Relaxed structures: AsVTe4

In AsVTe4 at 0.5 GPa, every As atom was replaced by P or Bi. Each began in the structure of AsVTe4, and the atoms and the lattice relaxed at 0.5 GPa within its symmetry.

AsVTe4 (Cmmm), at 0.5 GPa, spin-polarized, relaxed in PBE (VASP):
{"group": "Cmmm", "cell": {"a": 9.21, "b": 9.259, "c": 4.169}, "sites": [["As", "2a", 0, 0, 0], ["Te", "4g", 0.185, 0.5, 0], ["Te", "4j", 0, 0.2122, 0.5], ["V", "2c", 0, 0.5, 0.5]]}

PVTe4 (Cmmm), at 0.5 GPa, spin-polarized, relaxed in PBE (VASP):
{"group": "Cmmm", "cell": {"a": 8.922, "b": 8.924, "c": 4.207}, "sites": [["P", "2a", 0, 0, 0], ["Te", "4g", 0.1884, 0.5, 0], ["Te", "4j", 0, 0.202, 0.5], ["V", "2c", 0, 0.5, 0.5]]}

BiVTe4 (Cmmm), at 0.5 GPa, spin-polarized, relaxed in PBE (VASP):
{"group": "Cmmm", "cell": {"a": 9.605, "b": 9.784, "c": 4.304}, "sites": [["Bi", "2a", 0, 0, 0], ["Te", "4g", 0.1721, 0.5, 0], ["Te", "4j", 0, 0.2265, 0.5], ["V", "2c", 0, 0.5, 0.5]]}
